Co3Zn6Al4 (P63/mmc)

The starting structure is that of Mn3Al10 (P63/mmc), with Mn replaced by Co, and the Al on one of its sites replaced by Zn.

VASP relaxed the atoms and the lattice in PBE, with PBE PAW potentials (Al, Co, Zn), a 520 eV cutoff, Gaussian smearing of 0.1 eV and 4×4×4 k-points along the computed cell's own vectors. The spins are collinear and spin–orbit coupling is left out, so no moment has an orbital part. An atom's moment is the part within a sphere round it, so the atoms' moments needn't add up to the cell's.

Computing times, on virtual CPUs of a shared server
Method | k-points | Work | Runs | Total CPU time
PBE (VASP) | 4×4×4 | 1 cell of 26 atoms, relaxed | 5 | 4.9 h
A total includes any relaxation, mostly from another method's geometry, and further runs for band edges, spin states, other properties or references, whose cells and meshes can differ.

The PBE formation energy is against the pure elements, each relaxed by the same method, and has no fitted corrections. In a test on known compounds, such values lay typically 0.05 eV per atom from measured enthalpies, and over 0.18 in one case of ten. It doesn't show whether the crystal is stable against other compounds.

Property | Method and value
Net spin moment of the 26-atom cell | PBE gives 0.01 μB
Formation energy | PBE gives −0.202 eV/atom
Volume | PBE gives 13.91 Å³ per atom

In PBE the state given has no atom with a moment of 0.1 μB or more, and no gap or one of under 0.1 eV. Its spins started with sizes of 2.5 μB on Co. The crystal was first relaxed from a start with parallel spins, and two other patterns of signs were then tried at that geometry. Both ended with much the same moments as the first. An order that wasn't tried may lie lower. The relaxation kept the symmetry of the atoms and their starting spins. Any distortions of under 0.02 Å were then averaged out.

The crystal is hexagonal (P63/mmc). Its 26-atom cell in extended XYZ format, in Å:
26
Lattice="7.3232 0 0 -3.6616 6.3421 0 0 0 7.7864" pbc="T T T"
Al 0 0 0
Al 0 0 3.893
Al 0 5.824 1.947
Al 2.28 2.912 5.84
Al 5.043 2.912 5.84
Al -1.382 3.43 1.947
Al 1.382 3.43 1.947
Al 3.662 0.518 5.84
Co 0 1.526 1.947
Co 6.002 0.763 5.84
Co 1.322 0.763 5.84
Co 2.34 5.579 1.947
Co -2.34 5.579 1.947
Co 3.662 4.816 5.84
Zn 0 2.616 7.267
Zn 5.058 1.308 3.374
Zn 2.266 1.308 3.374
Zn 1.396 5.034 7.267
Zn -1.396 5.034 7.267
Zn 3.662 3.726 0.519
Zn 5.058 1.308 0.519
Zn 3.662 3.726 3.374
Zn 2.266 1.308 0.519
Zn 1.396 5.034 4.412
Zn 0 2.616 4.412
Zn -1.396 5.034 4.412

Spin moments in μB, in the same order of atoms:
PBE: 0.00 0.00 0.00 0.00 0.00 0.00 0.00 0.00 0.00 0.00 0.00 0.00 0.00 0.00 0.00 0.00 0.00 0.00 0.00 0.00 0.00 0.00 0.00 0.00 0.00 0.00